Relaxed structures: ScIn2AlN4

Films of ScIn2AlN4 with (11-20) faces were cut to different thicknesses. Each has the bulk's composition, and bare surfaces. The in-plane lattice was held at the bulk's, and all atoms relaxed.

ScIn2AlN4 (R3m), relaxed in r2SCAN+D3(BJ)-ATM:
{"group": "R3m", "cell": {"a": 3.159, "c": 30.928}, "sites": [["Al", "3a", 0, 0, 0.2486], ["In", "3a", 0, 0, 0.7518], ["In", "3a", 0, 0, 0.9965], ["N", "3a", 0, 0, 0.1295], ["N", "3a", 0, 0, 0.3739], ["N", "3a", 0, 0, 0.6171], ["N", "3a", 0, 0, 0.8788], ["Sc", "3a", 0, 0, 0.5038]]}

The (11-20) surface of ScIn2AlN4 (R3m), 4.7 Å film, relaxed in r2SCAN:
24
Lattice="10.4985 0.0032 0 -0.9572 5.4019 0 0 0 16.1613" pbc="T T F"
In -0.247 3.197 6.367
In 7.158 3.725 6.4
N 8.957 0.263 6.481
N 6.106 1.882 6.499
N 3.165 3.283 6.624
Sc 4.173 5.326 6.558
N 0.779 5.096 6.684
Al 2.392 1.539 6.805
In -0.019 0.197 8.081
N 3.794 0.677 8.081
In 7.62 1.135 8.081
N 1.063 2.255 8.081
Sc 4.734 2.659 8.081
N 8.743 3.2 8.081
Al 1.986 4.161 8.081
N 5.382 4.653 8.081
Al 2.392 1.539 9.356
N 3.165 3.283 9.537
N 0.779 5.096 9.478
Sc 4.173 5.326 9.603
N 8.957 0.263 9.68
N 6.106 1.882 9.662
In -0.247 3.197 9.794
In 7.158 3.725 9.762

The (11-20) surface of ScIn2AlN4 (R3m), 4.7 Å film, relaxed in PBEsol:
24
Lattice="10.4613 0.0002 0 -0.9553 5.3914 0 0 0 16.1613" pbc="T T F"
In -0.244 3.141 6.352
In 7.136 3.729 6.412
N 8.915 0.288 6.495
N 6.073 1.881 6.494
N 3.166 3.286 6.621
Sc 4.156 5.315 6.566
N 0.775 5.078 6.687
Al 2.381 1.538 6.799
In -0.014 0.163 8.081
N 3.797 0.676 8.081
In 7.584 1.146 8.081
N 1.06 2.255 8.081
Sc 4.72 2.654 8.081
N 8.712 3.194 8.081
Al 1.971 4.153 8.081
N 5.355 4.642 8.081
Al 2.381 1.538 9.362
N 3.166 3.286 9.54
N 0.775 5.078 9.474
Sc 4.156 5.315 9.595
N 8.915 0.288 9.666
N 6.073 1.881 9.667
In 7.136 3.729 9.749
In -0.244 3.141 9.81

The (11-20) surface of ScIn2AlN4 (R3m), 4.7 Å film, relaxed in r2SCAN+D3(BJ)-ATM:
24
Lattice="10.4678 0.0026 0 -0.9547 5.3877 0 0 0 16.1613" pbc="T T F"
In -0.257 3.16 6.373
In 7.129 3.738 6.398
N 8.941 0.296 6.48
N 6.087 1.879 6.495
N 3.161 3.269 6.623
Sc 4.159 5.307 6.556
N 0.776 5.068 6.677
Al 2.389 1.525 6.804
In -0.014 0.187 8.081
N 3.78 0.668 8.081
In 7.596 1.15 8.081
N 1.062 2.242 8.081
Sc 4.723 2.649 8.081
N 8.706 3.214 8.081
Al 1.978 4.139 8.081
N 5.381 4.642 8.081
Al 2.389 1.525 9.357
N 3.161 3.269 9.538
N 0.776 5.068 9.484
Sc 4.159 5.307 9.605
N 8.941 0.296 9.682
N 6.087 1.879 9.667
In -0.257 3.16 9.788
In 7.129 3.738 9.763

The (11-20) surface of ScIn2AlN4 (R3m), 6.3 Å film, relaxed in r2SCAN:
32
Lattice="10.4985 0.0032 0 -0.9572 5.4019 0 0 0 17.7419" pbc="T T F"
In 10.012 2.694 6.394
In 7.123 3.959 6.444
N 9.077 0.62 6.518
N 6.113 1.953 6.482
Sc 4.258 5.352 6.537
N 3.271 3.215 6.617
N 0.694 5.057 6.57
Al 2.413 1.444 6.967
Al 1.929 4.083 7.547
N 3.825 0.539 7.92
N 1.02 2.329 7.919
In 0.084 0.013 8.009
In 7.588 1.304 7.962
Sc 4.717 2.642 7.979
N 8.603 3.375 8.01
N 5.606 4.66 7.966
N 9.081 0.674 9.732
In -0.394 2.714 9.733
N 6.084 1.959 9.776
N 3.346 3.24 9.822
In 7.11 4.005 9.78
N 0.541 5.03 9.823
Sc 4.239 5.343 9.763
Al 2.407 1.382 10.195
Al 1.935 4.144 10.775
N 3.749 0.514 11.125
N 1.172 2.357 11.172
Sc 4.737 2.651 11.204
N 8.598 3.321 11.224
In 7.602 1.258 11.298
N 5.634 4.654 11.259
In 9.533 5.395 11.348

The (11-20) surface of ScIn2AlN4 (R3m), 6.3 Å film, relaxed in PBEsol:
32
Lattice="10.4613 0.0002 0 -0.9553 5.3914 0 0 0 17.7419" pbc="T T F"
In -0.41 2.781 6.417
In 7.089 3.945 6.43
N 9.047 0.651 6.5
N 6.052 1.922 6.466
N 0.714 4.965 6.631
Sc 4.195 5.318 6.571
N 3.243 3.234 6.665
Al 2.41 1.43 6.969
Al 1.942 4.063 7.763
In 7.555 1.305 7.936
In 0.051 0.036 7.996
N 3.796 0.57 7.996
N 1.043 2.257 8.007
Sc 4.724 2.639 7.984
N 8.564 3.365 8.001
N 5.572 4.65 7.968
N 9.042 0.669 9.741
In -0.427 2.732 9.746
N 3.318 3.266 9.746
N 0.565 4.953 9.735
N 6.05 1.955 9.774
In 7.077 4.001 9.806
Sc 4.246 5.335 9.758
Al 2.42 1.367 9.979
Al 1.933 4.126 10.773
N 3.721 0.538 11.077
N 1.192 2.269 11.111
Sc 4.672 2.623 11.171
N 8.569 3.347 11.242
In 0.068 0.085 11.325
In 7.567 1.249 11.311
N 5.575 4.618 11.276

The (11-20) surface of ScIn2AlN4 (R3m), 6.3 Å film, relaxed in r2SCAN+D3(BJ)-ATM:
32
Lattice="10.4678 0.0026 0 -0.9547 5.3877 0 0 0 17.7419" pbc="T T F"
In -0.448 2.75 6.404
In 7.101 3.961 6.439
N 9.059 0.647 6.504
N 6.084 1.945 6.477
Sc 4.228 5.331 6.546
N 3.25 3.2 6.636
N 0.691 4.981 6.597
Al 2.406 1.421 6.97
Al 1.934 4.053 7.631
N 3.799 0.535 7.948
In 0.068 0.04 8.008
In 7.571 1.312 7.95
N 1.024 2.276 7.952
Sc 4.712 2.636 7.98
N 8.572 3.378 8.008
N 5.587 4.653 7.965
N 9.049 0.684 9.734
In -0.41 2.734 9.734
N 6.064 1.96 9.777
N 3.322 3.229 9.794
In 7.093 4.006 9.792
N 0.547 4.97 9.79
Sc 4.234 5.33 9.762
Al 2.411 1.359 10.11
Al 1.928 4.115 10.772
N 3.727 0.506 11.106
N 1.168 2.287 11.145
Sc 4.706 2.637 11.196
N 8.582 3.341 11.238
In 0.029 0.056 11.338
In 7.578 1.267 11.303
N 5.607 4.639 11.265

The (11-20) surface of ScIn2AlN4 (R3m), 7.9 Å film, relaxed in r2SCAN:
40
Lattice="10.4985 0.0032 0 -0.9572 5.4019 0 0 0 19.3226" pbc="T T F"
In 7.112 3.96 6.348
N 6.053 1.974 6.437
In -0.293 2.847 6.399
N 9.097 0.635 6.46
Sc 4.064 5.272 6.58
N 3.182 3.266 6.721
N 0.803 4.918 6.722
Al 2.422 1.45 6.956
In 7.586 1.323 7.889
In 0.047 0.032 7.993
Sc 4.748 2.68 8.009
N 8.636 3.366 7.967
N 5.536 4.706 7.961
N 3.764 0.665 8.124
N 1.1 2.127 8.136
Al 1.942 4.037 8.138
N 9.055 0.631 9.661
Al 2.438 1.353 9.661
N 6.157 2 9.661
In -0.448 2.727 9.661
N 3.213 3.345 9.661
In 7.121 4.026 9.661
N 0.72 4.81 9.661
Sc 4.245 5.384 9.661
N 3.764 0.665 11.199
N 1.1 2.127 11.187
Al 1.942 4.037 11.185
In 0.047 0.032 11.329
Sc 4.748 2.68 11.314
In 7.586 1.323 11.433
N 8.636 3.366 11.355
N 5.536 4.706 11.361
Al 2.422 1.45 12.367
N 3.182 3.266 12.601
N 0.803 4.918 12.601
Sc 4.064 5.272 12.743
N 9.097 0.635 12.863
N 6.053 1.974 12.886
In -0.293 2.847 12.924
In 7.112 3.96 12.975

The (11-20) surface of ScIn2AlN4 (R3m), 7.9 Å film, relaxed in PBEsol:
40
Lattice="10.4613 0.0002 0 -0.9553 5.3914 0 0 0 19.3226" pbc="T T F"
N 6.011 1.946 6.437
In -0.289 2.847 6.399
In 7.075 3.936 6.355
N 9.055 0.622 6.463
Sc 4.058 5.274 6.592
N 3.181 3.267 6.718
N 0.809 4.918 6.715
Al 2.416 1.453 6.942
In 7.551 1.311 7.893
In 0.049 0.035 7.992
Sc 4.727 2.673 8.02
N 8.602 3.353 7.968
N 5.506 4.684 7.972
N 3.76 0.66 8.129
N 1.099 2.136 8.141
Al 1.942 4.04 8.139
N 9.019 0.624 9.661
Al 2.433 1.355 9.661
N 6.125 1.986 9.661
In -0.448 2.726 9.661
N 3.215 3.334 9.661
In 7.087 4.012 9.661
N 0.72 4.81 9.661
Sc 4.235 5.372 9.661
N 3.76 0.66 11.193
N 1.099 2.136 11.181
Al 1.942 4.04 11.184
In 0.049 0.035 11.33
Sc 4.727 2.673 11.303
In 7.551 1.311 11.43
N 8.602 3.353 11.355
N 5.506 4.684 11.35
Al 2.416 1.453 12.381
N 3.181 3.267 12.604
N 0.809 4.918 12.607
Sc 4.058 5.274 12.731
N 9.055 0.622 12.859
N 6.011 1.946 12.885
In -0.289 2.847 12.923
In 7.075 3.936 12.967

The (11-20) surface of ScIn2AlN4 (R3m), 7.9 Å film, relaxed in r2SCAN+D3(BJ)-ATM:
40
Lattice="10.4678 0.0026 0 -0.9547 5.3877 0 0 0 19.3226" pbc="T T F"
N 6.034 1.966 6.436
In -0.294 2.837 6.402
In 7.091 3.952 6.35
N 9.075 0.644 6.462
Sc 4.051 5.256 6.581
N 3.173 3.255 6.721
N 0.8 4.904 6.72
Al 2.414 1.443 6.957
In 7.563 1.321 7.895
In 0.048 0.033 7.998
Sc 4.734 2.67 8.014
N 8.608 3.361 7.97
N 5.523 4.692 7.964
N 3.752 0.659 8.128
N 1.098 2.122 8.14
Al 1.937 4.027 8.141
N 9.027 0.633 9.661
Al 2.43 1.351 9.661
N 6.138 1.992 9.661
In -0.448 2.723 9.661
N 3.207 3.334 9.661
In 7.098 4.017 9.661
N 0.716 4.797 9.661
Sc 4.233 5.366 9.661
N 3.752 0.659 11.195
N 1.098 2.122 11.182
Al 1.937 4.027 11.182
In 0.048 0.033 11.324
Sc 4.734 2.67 11.309
In 7.563 1.321 11.428
N 8.608 3.361 11.352
N 5.523 4.692 11.358
Al 2.414 1.443 12.366
N 3.173 3.255 12.601
N 0.8 4.904 12.602
Sc 4.051 5.256 12.742
N 9.075 0.644 12.861
N 6.034 1.966 12.886
In -0.294 2.837 12.92
In 7.091 3.952 12.972
